Relaxed structures: Mn3Ir

One point defect at a time was put into Mn3Ir: Mn vacancy; Ir-on-Mn antisite; Mn-on-Ir antisite. The perfect cell has 24 atoms. Its lattice was held, and the atoms relaxed.

A neutral Ir-on-Mn antisite in Mn3Ir (P63/mmc), 24-atom cell, spin-polarized, relaxed in PBE (VASP) (doubtful: the run may have ended in a false, metastable or unconverged electronic or spin state):
24
Lattice="5.1669 0 4.0405 -2.5835 4.4747 4.0405 -2.5835 -4.4747 4.0405" pbc="T T T"
Mn -1.227 -0.727 3.022
Mn 1.227 -0.727 3.039
Ir 0 1.431 3.03
Mn -1.354 -3.782 5.02
Ir -2.585 -1.463 5.002
Mn 0.004 -1.4 5.049
Mn 3.934 0.692 5.025
Ir 2.583 -1.495 5.051
Mn -1.23 0.692 5.081
Mn 1.233 0.692 5.077
Ir 0.002 3.012 5.1
Mn -2.587 3.074 5.052
Mn 2.591 -3.08 7.062
Ir 0.036 -2.985 7.07
Mn -3.966 -0.692 7.072
Mn -1.201 -0.692 7.07
Mn 1.198 -0.702 7.063
Mn -0.008 1.395 7.079
Ir -2.583 1.49 7.071
Ir 2.547 1.49 7.072
Mn 1.385 3.773 7.079
Mn 0 -1.391 9.091
Mn -1.206 0.698 9.087
Mn 1.206 0.698 9.095

A neutral Ir-on-Mn antisite in Mn3Ir (P63/mmc), 24-atom cell, spin-polarized, relaxed in LDA (our DFT code) (doubtful: the run may have ended in a false, metastable or unconverged electronic or spin state):
24
Lattice="5.0694 0 3.9614 -2.5347 4.3902 3.9614 -2.5347 -4.3902 3.9614" pbc="T T T"
Mn -1.204 -0.715 2.962
Mn 1.204 -0.715 2.98
Ir 0 1.403 2.971
Mn -1.329 -3.712 4.921
Ir -2.537 -1.434 4.902
Mn 0.003 -1.372 4.95
Mn 3.86 0.678 4.925
Ir 2.535 -1.468 4.952
Mn -1.206 0.678 4.983
Mn 1.209 0.678 4.978
Mn -2.538 3.018 4.954
Ir 0.002 2.957 5.001
Mn 2.543 -3.023 6.925
Ir 0.038 -2.928 6.93
Mn -3.892 -0.679 6.933
Mn -1.177 -0.679 6.932
Mn 1.174 -0.687 6.924
Mn -0.008 1.368 6.94
Ir -2.535 1.461 6.932
Ir 2.497 1.462 6.935
Mn 1.361 3.703 6.941
Mn 0 -1.364 8.913
Mn -1.182 0.684 8.909
Mn 1.182 0.684 8.917

A neutral Mn-on-Ir antisite in Mn3Ir (P63/mmc), 24-atom cell, spin-polarized, relaxed in PBE (VASP) (doubtful: the run may have ended in a false, metastable or unconverged electronic or spin state):
{"group": "R32", "cell": {"a": 8.949, "c": 12.122}, "sites": [["Ir", "6c", 0, 0, 0.334], ["Ir", "9e", 0, 0.6658, 0.5], ["Mn", "3a", 0, 0, 0], ["Mn", "9d", 0, 0.4897, 0], ["Mn", "9e", 0, 0.178, 0.5], ["Mn", "18f", 0.0001, 0.1717, 0.8351], ["Mn", "18f", 0.0048, 0.4945, 0.6672]]}

A neutral Mn-on-Ir antisite in Mn3Ir (P63/mmc), 24-atom cell, spin-polarized, relaxed in LDA (our DFT code) (doubtful: the run may have ended in a false, metastable or unconverged electronic or spin state):
{"group": "R32", "cell": {"a": 8.78, "c": 11.884}, "sites": [["Ir", "6c", 0, 0, 0.334], ["Ir", "9e", 0, 0.6659, 0.5], ["Mn", "3a", 0, 0, 0], ["Mn", "9d", 0, 0.4894, 0], ["Mn", "9e", 0, 0.1783, 0.5], ["Mn", "18f", 0.0001, 0.1717, 0.8353], ["Mn", "18f", 0.005, 0.4943, 0.6671]]}
